HfTi5Nb2N8 (I4/mmm)

The starting structure is that of TiN (Fm-3m), with 1/8 of the Ti replaced by Hf and 1/4 of the Ti replaced by Nb in one ordered arrangement.

The geometry is from PBEsol (our DFT code, 420 eV cutoff) under symmetry constraints. Values from the machine-learned potential PET-OMat-S, the hybrid HSE06 (our DFT code) and the hybrid HSE12s (our DFT code) follow a separate relaxation.

Computing times, on virtual CPUs of a shared AMD EPYC server
Method | k-points | One run
PBEsol (our DFT code) | 7×7×7 | 39 s on 1 CPU
r2SCAN (our DFT code) | 7×7×7 | 42 s on 1 CPU
TASK (VASP) | 7×7×7 | not given
HSE06 (our DFT code) | 7×7×7 | 51 s on 12 CPUs
HSE12s (our DFT code) | 7×7×7 | 52 s on 12 CPUs
PET-OMat-S | n/a | under 1 s on 1 CPU
PBEsol+DMFT (w2dynamics) | 8×8×8 | not given
One run is the wall time to compute the 16-atom cell from scratch, at fixed geometry with those k-points, plus any analysis of its bands, orbitals and charges, which differs between methods. DMFT's k-points and times are for primitive cells, which can have fewer atoms, and one run covers its bands and all the iterations of its loop.

HSE06 tends to make a metal's bands too wide and its moments too large, so a GGA is often nearer to measurement. HSE12s tends to make a metal's bands too wide and its moments too large, so a GGA is often nearer to measurement. HSE12s is a refit of the screened hybrid HSE06, with more exact exchange of half the range. The density of states is a broadened average over interpolated bands, and can be 20% or more from the value at the Fermi level itself. The k-mesh alone can make changes of about 3% in the density of states, so its trend here is hardly resolved.

{"space_group": "I4/mmm (No. 139)", "abc_angstrom": [6.078, 6.078, 8.583], "angles": [90, 90, 90], "sites": [["N", "4e", 0, 0, 0.2457], ["N", "4d", 0, 0.5, 0.25], ["N", "8h", 0.2453, 0.2453, 0], ["Ti", "8f", 0.25, 0.25, 0.25], ["Ti", "2a", 0, 0, 0], ["Nb", "4c", 0, 0.5, 0], ["Hf", "2b", 0, 0, 0.5]]}

Property | Method and value
Formation energy (eV/atom) | PBEsol gives −1.719, PET-OMat-S gives −1.555, HSE06 gives −1.609
Bulk modulus (GPa) | PBEsol gives 304, PET-OMat-S gives 272, HSE06 gives 314
Density of states within 0.4 eV of E_F (states/eV per atom) | PBEsol gives 0.43, HSE06 gives 0.35, HSE12s gives 0.35
Shear modulus (GPa) | PBEsol gives 194, PET-OMat-S gives 144, HSE06 gives 202

At 0 K, PBEsol finds no imaginary vibration at the zone centre.